Relaxed structures: Nb2VC2

Films of Nb2VC2 with (001) faces were cut to different thicknesses. Each has the bulk's composition, and bare surfaces. Indices refer to the conventional cell of the ordered crystal (C2/m). The in-plane lattice was held at the bulk's, and all atoms relaxed.

Nb2VC2 (C2/m), relaxed in PBEsol:
{"group": "C2/m", "cell": {"a": 9.703, "b": 4.469, "c": 5.998, "beta": 113.12}, "sites": [["C", "4i", 0.0028, 0.5, 0.2593], ["C", "4i", 0.1686, 0, 0.088], ["Nb", "4i", 0.0157, 0, 0.2611], ["Nb", "4i", 0.1714, 0.5, 0.0926], ["V", "4i", 0.1496, 0.5, 0.5989]]}

Nb2VC2 (C2/m), relaxed in r2SCAN+D3(BJ)-ATM+SOC:
{"group": "C2/m", "cell": {"a": 9.757, "b": 4.503, "c": 6.013, "beta": 113.43}, "sites": [["C", "4i", 0.0029, 0.5, 0.259], ["C", "4i", 0.1685, 0, 0.0883], ["Nb", "4i", 0.0166, 0, 0.2624], ["Nb", "4i", 0.1721, 0.5, 0.094], ["V", "4i", 0.1491, 0.5, 0.5998]]}

The (001) surface of Nb2VC2 (C2/m), 5.5 Å film, relaxed in r2SCAN:
10
Lattice="4.5128 0 0 -2.2564 4.8902 0 0 0 17.4239" pbc="T T F"
V 2.256 0.041 6.642
C 2.256 1.84 7.115
Nb 0 1.791 7.367
Nb 2.256 3.8 8.133
C 0 3.819 8.184
C 0 0.93 9.24
Nb 2.256 0.949 9.291
Nb 0 2.957 10.057
C 2.256 2.908 10.309
V 2.256 4.708 10.782

The (001) surface of Nb2VC2 (C2/m), 5.5 Å film, relaxed in PBEsol:
10
Lattice="4.4691 0 0 -2.2346 4.8517 0 0 0 17.4239" pbc="T T F"
V 2.235 0.022 6.639
C 2.235 1.824 7.125
Nb 0 1.787 7.366
Nb 2.235 3.765 8.147
C 0 3.792 8.2
C 0 0.919 9.224
Nb 2.235 0.946 9.277
Nb 0 2.924 10.057
C 2.235 2.888 10.299
V 2.235 4.69 10.785

The (001) surface of Nb2VC2 (C2/m), 5.5 Å film, relaxed in r2SCAN+D3(BJ)-ATM+SOC:
10
Lattice="4.5024 0 0 -2.2512 4.8783 0 0 0 17.4239" pbc="T T F"
V 2.251 0.035 6.641
C 2.251 1.835 7.113
Nb 0 1.786 7.366
Nb 2.251 3.79 8.133
C 0 3.809 8.186
C 0 0.928 9.238
Nb 2.251 0.947 9.29
Nb 0 2.951 10.058
C 2.251 2.902 10.311
V 2.251 4.702 10.783

The (001) surface of Nb2VC2 (C2/m), 11.0 Å film, relaxed in r2SCAN:
20
Lattice="4.5128 0 0 -2.2564 4.8902 0 0 0 22.9389" pbc="T T F"
V 2.256 0.015 6.634
C 2.256 1.803 7.127
Nb 0 1.81 7.362
C 0 3.793 8.194
Nb 2.256 3.766 8.185
C 0 0.919 9.204
Nb 2.256 0.865 9.299
Nb 0 2.856 10.149
C 2.256 2.937 10.133
V 2.256 4.785 10.921
V 2.256 2.338 12.017
C 2.256 4.186 12.806
Nb 0 4.267 12.79
Nb 0 1.368 13.64
C 2.256 1.313 13.735
C 0 3.33 14.745
Nb 2.256 3.357 14.754
Nb 2.256 0.423 15.577
C 0 0.43 15.812
V 0 2.218 16.305

The (001) surface of Nb2VC2 (C2/m), 11.0 Å film, relaxed in PBEsol:
20
Lattice="4.4691 0 0 -2.2346 4.8517 0 0 0 22.9389" pbc="T T F"
V 2.235 0.023 6.631
C 2.235 1.81 7.14
Nb 0 1.823 7.37
C 0 3.784 8.212
Nb 2.235 3.765 8.202
C 0 0.924 9.21
Nb 2.235 0.888 9.275
Nb 0 2.845 10.144
C 2.235 2.932 10.14
V 2.235 4.762 10.929
V 2.235 2.305 12.01
C 2.235 4.135 12.799
Nb 0 4.221 12.795
Nb 0 1.327 13.664
C 2.235 1.291 13.729
C 0 3.283 14.727
Nb 2.235 3.302 14.737
Nb 2.235 0.392 15.569
C 0 0.405 15.799
V 0 2.192 16.308

The (001) surface of Nb2VC2 (C2/m), 11.0 Å film, relaxed in r2SCAN+D3(BJ)-ATM+SOC:
20
Lattice="4.5024 0 0 -2.2512 4.8783 0 0 0 22.9389" pbc="T T F"
V 2.251 0.013 6.639
C 2.251 1.801 7.133
Nb 0 1.806 7.368
C 0 3.785 8.201
Nb 2.251 3.758 8.191
C 0 0.918 9.209
Nb 2.251 0.863 9.307
C 2.251 2.932 10.136
Nb 0 2.849 10.156
V 2.251 4.777 10.924
V 2.251 2.329 12.014
C 2.251 4.174 12.803
Nb 0 4.256 12.783
Nb 0 1.364 13.632
C 2.251 1.309 13.73
C 0 3.321 14.738
Nb 2.251 3.347 14.748
Nb 2.251 0.421 15.571
C 0 0.427 15.806
V 0 2.214 16.3

The (001) surface of Nb2VC2 (C2/m), 16.5 Å film, relaxed in r2SCAN:
30
Lattice="4.5128 0 0 -2.2564 4.8902 0 0 0 28.4538" pbc="T T F"
V 0 4.875 6.629
C 2.256 1.78 7.114
Nb 0 1.79 7.347
Nb 2.256 3.745 8.163
C 0 3.777 8.193
C 0 0.902 9.189
Nb 2.256 0.854 9.301
Nb 0 2.846 10.137
C 2.256 2.925 10.123
V 2.256 4.768 10.901
V 2.256 2.331 12.007
C 2.256 4.158 12.792
Nb 0 4.292 12.779
Nb 0 1.319 13.717
C 2.256 1.296 13.737
C 0 3.311 14.717
Nb 2.256 3.288 14.737
Nb 2.256 0.315 15.675
C 0 0.449 15.662
V 0 2.276 16.447
V 2.256 4.729 17.553
C 0 1.681 18.331
Nb 2.256 1.761 18.317
Nb 0 3.753 19.153
C 2.256 3.705 19.264
C 2.256 0.83 20.261
Nb 0 0.862 20.291
Nb 2.256 2.817 21.106
C 0 2.827 21.34
V 0 4.622 21.825

The (001) surface of Nb2VC2 (C2/m), 16.5 Å film, relaxed in PBEsol:
30
Lattice="4.4691 0 0 -2.2346 4.8517 0 0 0 28.4538" pbc="T T F"
V 2.235 0.007 6.637
C 2.235 1.801 7.138
Nb 0 1.816 7.365
C 0 3.78 8.218
Nb 2.235 3.756 8.19
C 0 0.919 9.205
Nb 2.235 0.889 9.284
Nb 0 2.846 10.145
C 2.235 2.93 10.136
V 2.235 4.756 10.917
V 2.235 2.312 12.006
C 2.235 4.128 12.793
Nb 0 4.256 12.791
Nb 0 1.308 13.723
C 2.235 1.289 13.74
C 0 3.281 14.714
Nb 2.235 3.263 14.731
Nb 2.235 0.314 15.663
C 0 0.442 15.66
V 0 2.259 16.448
V 2.235 4.667 17.537
C 0 1.641 18.318
Nb 2.235 1.725 18.309
Nb 0 3.682 19.17
C 2.235 3.652 19.249
C 2.235 0.791 20.235
Nb 0 0.815 20.264
Nb 2.235 2.755 21.088
C 0 2.769 21.316
V 0 4.564 21.817

The (001) surface of Nb2VC2 (C2/m), 16.5 Å film, relaxed in r2SCAN+D3(BJ)-ATM+SOC:
30
Lattice="4.5024 0 0 -2.2512 4.8783 0 0 0 28.4538" pbc="T T F"
V 0 4.862 6.643
C 2.251 1.778 7.128
Nb 0 1.786 7.361
Nb 2.251 3.737 8.177
C 0 3.769 8.208
C 0 0.901 9.203
Nb 2.251 0.853 9.317
C 2.251 2.92 10.134
Nb 0 2.839 10.152
V 2.251 4.76 10.913
V 2.251 2.323 12.012
C 2.251 4.147 12.797
Nb 0 4.282 12.78
Nb 0 1.317 13.714
C 2.251 1.293 13.739
C 0 3.303 14.715
Nb 2.251 3.279 14.74
Nb 2.251 0.314 15.674
C 0 0.449 15.657
V 0 2.273 16.442
V 2.251 4.714 17.541
C 0 1.675 18.32
Nb 2.251 1.757 18.302
Nb 0 3.743 19.137
C 2.251 3.694 19.251
C 2.251 0.826 20.246
Nb 0 0.859 20.277
Nb 2.251 2.81 21.093
C 0 2.817 21.326
V 0 4.612 21.811

The (001) surface of Nb2VC2 (C2/m), 22.1 Å film, relaxed in r2SCAN:
40
Lattice="4.5128 0 0 -2.2564 4.8902 0 0 0 33.9688" pbc="T T F"
V 0 4.879 6.616
C 2.256 1.779 7.104
Nb 0 1.789 7.341
Nb 2.256 3.746 8.161
C 0 3.773 8.179
C 0 0.901 9.184
Nb 2.256 0.846 9.284
Nb 0 2.841 10.129
C 2.256 2.92 10.115
V 2.256 4.763 10.897
V 2.256 2.322 11.996
C 2.256 4.151 12.785
Nb 0 4.281 12.764
Nb 0 1.313 13.704
C 2.256 1.289 13.729
C 0 3.304 14.709
Nb 2.256 3.285 14.73
Nb 2.256 0.316 15.66
C 0 0.442 15.653
V 0 2.261 16.429
V 2.256 4.721 17.54
C 0 1.649 18.315
Nb 2.256 1.775 18.309
Nb 0 3.696 19.238
C 2.256 3.677 19.26
C 2.256 0.802 20.24
Nb 0 0.778 20.265
Nb 2.256 2.7 21.205
C 0 2.83 21.184
V 0 4.659 21.973
V 0 2.218 23.072
Nb 2.256 4.14 23.84
C 0 4.062 23.854
Nb 2.256 1.245 24.685
C 0 1.19 24.785
Nb 0 3.236 25.808
C 2.256 3.208 25.79
Nb 0 0.302 26.628
C 2.256 0.312 26.865
V 2.256 2.102 27.353

The (001) surface of Nb2VC2 (C2/m), 22.1 Å film, relaxed in PBEsol:
40
Lattice="4.4691 0 0 -2.2346 4.8517 0 0 0 33.9688" pbc="T T F"
V 2.235 0.017 6.632
C 2.235 1.806 7.137
Nb 0 1.821 7.366
C 0 3.783 8.214
Nb 2.235 3.763 8.195
C 0 0.924 9.206
Nb 2.235 0.89 9.278
Nb 0 2.848 10.144
C 2.235 2.932 10.138
V 2.235 4.759 10.92
V 2.235 2.313 12.006
C 2.235 4.13 12.796
Nb 0 4.257 12.787
Nb 0 1.309 13.719
C 2.235 1.291 13.742
C 0 3.285 14.713
Nb 2.235 3.268 14.734
Nb 2.235 0.324 15.664
C 0 0.445 15.658
V 0 2.255 16.438
V 2.235 4.671 17.53
C 0 1.63 18.311
Nb 2.235 1.75 18.305
Nb 0 3.658 19.235
C 2.235 3.642 19.255
C 2.235 0.783 20.227
Nb 0 0.765 20.25
Nb 2.235 2.669 21.182
C 0 2.796 21.173
V 0 4.613 21.963
V 0 2.168 23.049
C 0 3.994 23.831
Nb 2.235 4.078 23.825
Nb 2.235 1.185 24.691
C 0 1.15 24.762
C 2.235 3.143 25.754
Nb 0 3.163 25.773
Nb 0 0.254 26.603
C 2.235 0.269 26.832
V 2.235 2.058 27.337

The (001) surface of Nb2VC2 (C2/m), 22.1 Å film, relaxed in r2SCAN+D3(BJ)-ATM+SOC:
40
Lattice="4.5024 0 0 -2.2512 4.8783 0 0 0 33.9688" pbc="T T F"
V 0 4.863 6.637
C 2.251 1.775 7.126
Nb 0 1.783 7.362
Nb 2.251 3.736 8.183
C 0 3.762 8.202
C 0 0.897 9.204
Nb 2.251 0.843 9.308
C 2.251 2.913 10.133
Nb 0 2.832 10.151
V 2.251 4.754 10.915
V 2.251 2.312 12.009
C 2.251 4.139 12.798
Nb 0 4.27 12.773
Nb 0 1.31 13.708
C 2.251 1.285 13.739
C 0 3.295 14.714
Nb 2.251 3.276 14.742
Nb 2.251 0.314 15.668
C 0 0.442 15.656
V 0 2.258 16.432
V 2.251 4.706 17.537
C 0 1.644 18.313
Nb 2.251 1.772 18.301
Nb 0 3.688 19.227
C 2.251 3.669 19.255
C 2.251 0.801 20.23
Nb 0 0.776 20.261
Nb 2.251 2.694 21.196
C 0 2.825 21.171
V 0 4.652 21.959
V 0 2.211 23.054
C 0 4.052 23.835
Nb 2.251 4.132 23.818
Nb 2.251 1.242 24.66
C 0 1.189 24.765
Nb 0 3.228 25.786
C 2.251 3.202 25.766
Nb 0 0.303 26.607
C 2.251 0.311 26.843
V 2.251 2.101 27.331
